Orthorhombic Ba2FeAs2 from first principles

The starting structure is that of Ba2ZnAs2 (Ibam), with Zn replaced by Fe.

VASP relaxed the atoms and the lattice in PBE, with PBE PAW potentials (Fe_pv, As, Ba_sv_GW), a 520 eV cutoff, Gaussian smearing of 0.1 eV and 4×4×2 k-points along the computed cell's own vectors. The spins are collinear and spin–orbit coupling is left out, so no moment has an orbital part. An atom's moment is the part within a sphere round it, so the atoms' moments needn't add up to the cell's. In a test, such moments on V to Ni lay typically 0.2 to 0.4 μB from measured ordered moments. In a test, a search of spin orders like the one below ended with antiparallel spins for three in four known antiferromagnets, and with parallel ones for seven in eight ferromagnets.

Computing times, on virtual CPUs of a shared Intel Xeon server
Method | k-points | Work | Runs | Total CPU time
PBE (VASP) | 4×4×2 | 1 cell of 20 atoms, relaxed | 9 | 17 h
A total includes any relaxation, mostly from another method's geometry, and further runs for band edges, spin states, other properties or references, whose cells and meshes can differ.

The PBE formation energy is against the pure elements, each relaxed by the same method, and has no fitted corrections. In a test on known compounds, such values lay typically 0.05 eV per atom from measured enthalpies, and over 0.18 in one case of ten. It doesn't show whether the crystal is stable against other compounds.

The crystal is orthorhombic (Ibam). Its 20-atom cell in extended XYZ format, in Å:
20
Lattice="0 0 -6.3381 6.9908 0 0 0 -13.5651 0" pbc="T T T"
Fe 0 -6.783 -4.754
Fe 3.495 0 -4.754
Fe 3.495 0 -1.585
Fe 0 -6.783 -1.585
As 2.143 -1.396 -3.169
As 1.352 -5.386 0
As 2.143 -12.169 0
As 1.352 -8.179 -3.169
As 5.639 -8.179 0
As 4.847 -12.169 -3.169
As 5.639 -5.386 -3.169
As 4.847 -1.396 0
Ba 5.644 -11.659 0
Ba 4.842 -8.689 -3.169
Ba 2.149 -8.689 0
Ba 1.346 -11.659 -3.169
Ba 2.149 -4.876 -3.169
Ba 1.346 -1.906 0
Ba 5.644 -1.906 -3.169
Ba 4.842 -4.876 0

Spin moments in μB, in the same order of atoms:
PBE: 2.89 −2.89 −2.89 2.89 −0.07 0.07 −0.07 0.07 0.07 −0.07 0.07 −0.07 −0.02 0.02 0.02 −0.02 0.02 −0.02 −0.02 0.02

Property | Method and value
Net spin moment of the 20-atom cell | PBE gives 0.00 μB
Formation energy | PBE gives −0.791 eV/atom
Volume | PBE gives 30.05 Å³ per atom

In PBE the state given has antiparallel spins that cancel, and a gap at the computed k-points. Its spins started with sizes of 3 μB on Fe. The cell was doubled to hold this order. The crystal was first relaxed from a start with parallel spins, and two other patterns of signs were then tried at that geometry. The lower lay 6 meV per atom of Fe below the first state, so it was relaxed in its turn and is the one given. The first had parallel spins, with a net moment of 14.90 μB for this cell. So small a difference leaves the true order open. The relaxation kept the symmetry of the atoms and their starting spins. Any distortions of under 0.02 Å were then averaged out.